Relaxed structures: CaYIr2Ga

Films of CaYIr2Ga were cut with (010) or (100) faces. Each has the bulk's composition, and bare surfaces. Indices refer to the conventional cell of the ordered crystal (Imm2). The in-plane lattice was held at the bulk's, and all atoms relaxed.

CaYIr2Ga (Imm2), relaxed in r2SCAN+D3(BJ):
{"group": "Imm2", "cell": {"a": 4.027, "b": 5.746, "c": 8.578}, "sites": [["Ca", "2a", 0, 0, 0.999], ["Ga", "2b", 0, 0.5, 0.7948], ["Ir", "4d", 0, 0.269, 0.2924], ["Y", "2a", 0, 0, 0.5941]]}

The (010) surface of CaYIr2Ga (Imm2), 8.6 Å film, relaxed in r2SCAN:
15
Lattice="8.6447 0 0 0 4.0421 0 0 0 21.342" pbc="T T F"
Ir 2.332 0.002 6.694
Ca 4.327 2.023 7.526
Y 0.807 2.023 7.621
Ga 6.953 0.002 8.012
Ir 2.606 0.002 9.178
Ir 6.84 2.023 9.324
Ca 0.078 0.002 10.671
Y 5.085 0.002 10.671
Ga 2.588 2.023 10.671
Ir 6.84 2.023 12.018
Ir 2.606 0.002 12.164
Ga 6.953 0.002 13.33
Y 0.807 2.023 13.721
Ca 4.327 2.023 13.816
Ir 2.332 0.002 14.648

The (010) surface of CaYIr2Ga (Imm2), 8.6 Å film, relaxed in PBEsol:
15
Lattice="8.5661 0 0 0 4.0276 0 0 0 21.342" pbc="T T F"
Ir 2.294 0.002 6.722
Ca 4.283 2.016 7.555
Y 0.797 2.016 7.675
Ga 6.894 0.002 8.005
Ir 2.591 0.002 9.189
Ir 6.781 2.016 9.334
Ca 0.075 0.002 10.671
Y 5.051 0.002 10.671
Ga 2.572 2.016 10.671
Ir 6.781 2.016 12.008
Ir 2.591 0.002 12.153
Ga 6.894 0.002 13.337
Y 0.797 2.016 13.667
Ca 4.283 2.016 13.787
Ir 2.294 0.002 14.62

The (010) surface of CaYIr2Ga (Imm2), 8.6 Å film, relaxed in r2SCAN+D3(BJ):
15
Lattice="8.5803 0 0 0 4.0265 0 0 0 21.342" pbc="T T F"
Ir 2.321 0.002 6.691
Ca 4.303 2.015 7.522
Y 0.795 2.015 7.625
Ga 6.9 0.002 8.004
Ir 2.585 0.002 9.177
Ir 6.789 2.015 9.327
Ca 0.075 0.002 10.671
Y 5.045 0.002 10.671
Ga 2.563 2.015 10.671
Ir 6.789 2.015 12.015
Ir 2.585 0.002 12.165
Ga 6.9 0.002 13.338
Y 0.795 2.015 13.717
Ca 4.303 2.015 13.82
Ir 2.321 0.002 14.651

The (100) surface of CaYIr2Ga (Imm2), 10.1 Å film, relaxed in r2SCAN:
25
Lattice="5.7677 0 0 0 8.6447 0 0 0 21.0696" pbc="T T F"
Ca 2.886 4.502 6.271
Y 2.886 0.553 6.534
Ga 0.002 2.486 6.597
Ir 1.309 6.927 6.651
Ir 4.463 6.927 6.651
Y 0.002 5.181 8.446
Ir 1.59 2.537 8.474
Ir 4.182 2.537 8.474
Ca 0.002 8.638 8.532
Ga 2.886 6.807 8.551
Y 2.886 0.782 10.535
Ga 0.002 2.567 10.535
Ca 2.886 4.317 10.535
Ir 1.311 6.833 10.535
Ir 4.46 6.833 10.535
Ga 2.886 6.807 12.518
Ca 0.002 8.638 12.537
Ir 1.59 2.537 12.596
Ir 4.182 2.537 12.596
Y 0.002 5.181 12.623
Ir 1.309 6.927 14.419
Ir 4.463 6.927 14.419
Y 2.886 0.553 14.536
Ga 0.002 2.486 14.473
Ca 2.886 4.502 14.798

The (100) surface of CaYIr2Ga (Imm2), 10.1 Å film, relaxed in PBEsol:
25
Lattice="5.7176 0 0 0 8.5661 0 0 0 21.0696" pbc="T T F"
Ca 2.861 4.453 6.299
Y 2.861 0.566 6.567
Ga 0.002 2.446 6.586
Ir 1.302 6.864 6.658
Ir 4.42 6.864 6.659
Ir 1.571 2.519 8.481
Ir 4.151 2.52 8.481
Y 0.002 5.126 8.452
Ca 0.002 8.559 8.542
Ga 2.861 6.743 8.561
Y 2.861 0.777 10.535
Ga 0.002 2.548 10.535
Ca 2.861 4.276 10.535
Ir 1.299 6.773 10.535
Ir 4.423 6.773 10.535
Ga 2.861 6.743 12.509
Ca 0.002 8.559 12.528
Ir 1.571 2.52 12.589
Ir 4.151 2.519 12.589
Y 0.002 5.126 12.617
Ir 1.302 6.864 14.411
Ir 4.42 6.864 14.411
Y 2.861 0.566 14.503
Ga 0.002 2.446 14.484
Ca 2.861 4.453 14.77

The (100) surface of CaYIr2Ga (Imm2), 10.1 Å film, relaxed in r2SCAN+D3(BJ):
25
Lattice="5.7461 0 0 0 8.5803 0 0 0 21.0696" pbc="T T F"
Ca 2.875 4.46 6.27
Y 2.875 0.56 6.53
Ga 0.002 2.462 6.592
Ir 1.305 6.875 6.65
Ir 4.445 6.875 6.65
Y 0.002 5.135 8.449
Ir 1.581 2.522 8.478
Ir 4.169 2.522 8.478
Ca 0.002 8.573 8.538
Ga 2.875 6.756 8.551
Y 2.875 0.774 10.535
Ga 0.002 2.551 10.535
Ca 2.875 4.286 10.535
Ir 1.309 6.783 10.535
Ir 4.441 6.783 10.535
Ga 2.875 6.756 12.518
Ca 0.002 8.573 12.532
Ir 1.581 2.522 12.592
Ir 4.169 2.522 12.592
Y 0.002 5.135 12.621
Ir 1.305 6.875 14.419
Ir 4.445 6.875 14.419
Y 2.875 0.56 14.54
Ga 0.002 2.462 14.478
Ca 2.875 4.46 14.799
